Relaxed structures: AlInAs2

In AlInAs2, one In atom in 8 was replaced by Zn or Ga. All runs used one cell of 32 atoms, in which the atoms and the lattice relaxed.

Zn substituting for In in AlInAs2 (P-4m2), 1 in 8, relaxed in PBEsol (Quantum ESPRESSO):
{"group": "I-42m", "cell": {"a": 11.668, "c": 11.735}, "sites": [["Al", "16j", 0.0018, 0.2475, 0.7478], ["As", "8i", 0.1168, 0.1168, 0.6286], ["As", "8i", 0.126, 0.126, 0.135], ["As", "16j", 0.1256, 0.3744, 0.3641], ["In", "2a", 0, 0, 0], ["In", "4c", 0, 0.5, 0], ["In", "8i", 0.2465, 0.2465, 0.5022], ["Zn", "2b", 0, 0, 0.5]]}

Ga substituting for In in AlInAs2 (P-4m2), 1 in 8, relaxed in PBEsol (Quantum ESPRESSO):
{"group": "I-42m", "cell": {"a": 11.701, "c": 11.694}, "sites": [["Al", "16j", 0.0005, 0.248, 0.2524], ["As", "8i", 0.1185, 0.1185, 0.6283], ["As", "8i", 0.1259, 0.1259, 0.1351], ["As", "16j", 0.1244, 0.3737, 0.8635], ["Ga", "2b", 0, 0, 0.5], ["In", "2a", 0, 0, 0], ["In", "4c", 0, 0.5, 0], ["In", "8i", 0.2482, 0.2482, 0.5]]}
